Relaxed structures: InAlAs2

Superlattices of InAlAs2 and InAlSb2 were built with (0001) interfaces. Each has n planes of As and then n of Sb, and n was varied. Each stands free: its atoms and lattice relaxed, so the two kinds of layer share one in-plane lattice. The two pure crystals are given unstrained, in the same structure.

InAlAs2 (P3m1), relaxed in SCAN (GPAW):
{"group": "P3m1", "cell": {"a": 4.14, "c": 6.831}, "sites": [["Al", "1b", "1/3", "2/3", 0.9995], ["As", "1b", "1/3", "2/3", 0.3591], ["As", "1c", "2/3", "1/3", 0.8896], ["In", "1c", "2/3", "1/3", 0.5037]]}

InAlSbAs (P3m1), 1 + 1 superlattice, relaxed in r2SCAN (VASP):
{"group": "P3m1", "cell": {"a": 4.304, "c": 7.17}, "sites": [["Al", "1b", "1/3", "2/3", 0.9853], ["As", "1c", "2/3", "1/3", 0.8893], ["In", "1c", "2/3", "1/3", 0.5198], ["Sb", "1b", "1/3", "2/3", 0.3575]]}

InAlSbAs (P3m1), 1 + 1 superlattice, relaxed in PBEsol (VASP):
{"group": "P3m1", "cell": {"a": 4.294, "c": 7.138}, "sites": [["Al", "1b", "1/3", "2/3", 0.9841], ["As", "1c", "2/3", "1/3", 0.8899], ["In", "1c", "2/3", "1/3", 0.5203], ["Sb", "1b", "1/3", "2/3", 0.3578]]}

InAlSbAs (P3m1), 1 + 1 superlattice, relaxed in SCAN (GPAW):
{"group": "P3m1", "cell": {"a": 4.28, "c": 7.129}, "sites": [["Al", "1b", "1/3", "2/3", 0.9858], ["As", "1c", "2/3", "1/3", 0.8889], ["In", "1c", "2/3", "1/3", 0.5188], ["Sb", "1b", "1/3", "2/3", 0.3585]]}

InAlSbAs (P3m1), 2 + 2 superlattice, relaxed in r2SCAN (VASP):
{"group": "P3m1", "cell": {"a": 4.32, "c": 14.278}, "sites": [["Al", "1b", "1/3", "2/3", 0.5147], ["Al", "1b", "1/3", "2/3", 0.9857], ["As", "1b", "1/3", "2/3", 0.6874], ["As", "1c", "2/3", "1/3", 0.9374], ["In", "1c", "2/3", "1/3", 0.2531], ["In", "1c", "2/3", "1/3", 0.7508], ["Sb", "1b", "1/3", "2/3", 0.1726], ["Sb", "1c", "2/3", "1/3", 0.4503]]}

InAlSbAs (P3m1), 2 + 2 superlattice, relaxed in PBEsol (VASP):
{"group": "P3m1", "cell": {"a": 4.31, "c": 14.222}, "sites": [["Al", "1b", "1/3", "2/3", 0.5146], ["Al", "1b", "1/3", "2/3", 0.9848], ["As", "1b", "1/3", "2/3", 0.6882], ["As", "1c", "2/3", "1/3", 0.9377], ["In", "1c", "2/3", "1/3", 0.2532], ["In", "1c", "2/3", "1/3", 0.751], ["Sb", "1b", "1/3", "2/3", 0.1725], ["Sb", "1c", "2/3", "1/3", 0.4501]]}

InAlSbAs (P3m1), 3 + 3 superlattice, relaxed in r2SCAN (VASP):
{"group": "P3m1", "cell": {"a": 4.315, "c": 21.445}, "sites": [["Al", "1b", "1/3", "2/3", 0.3379], ["Al", "1b", "1/3", "2/3", 0.672], ["Al", "1b", "1/3", "2/3", 0.9855], ["As", "1b", "1/3", "2/3", 0.787], ["As", "1c", "2/3", "1/3", 0.6396], ["As", "1c", "2/3", "1/3", 0.9534], ["In", "1c", "2/3", "1/3", 0.1638], ["In", "1c", "2/3", "1/3", 0.5161], ["In", "1c", "2/3", "1/3", 0.8292], ["Sb", "1b", "1/3", "2/3", 0.11], ["Sb", "1b", "1/3", "2/3", 0.4621], ["Sb", "1c", "2/3", "1/3", 0.2954]]}

InAlSbAs (P3m1), 3 + 3 superlattice, relaxed in PBEsol (VASP):
{"group": "P3m1", "cell": {"a": 4.305, "c": 21.371}, "sites": [["Al", "1b", "1/3", "2/3", 0.3378], ["Al", "1b", "1/3", "2/3", 0.6718], ["Al", "1b", "1/3", "2/3", 0.9848], ["As", "1b", "1/3", "2/3", 0.7873], ["As", "1c", "2/3", "1/3", 0.6398], ["As", "1c", "2/3", "1/3", 0.9535], ["In", "1c", "2/3", "1/3", 0.1638], ["In", "1c", "2/3", "1/3", 0.5165], ["In", "1c", "2/3", "1/3", 0.8293], ["Sb", "1b", "1/3", "2/3", 0.1099], ["Sb", "1b", "1/3", "2/3", 0.4623], ["Sb", "1c", "2/3", "1/3", 0.2951]]}
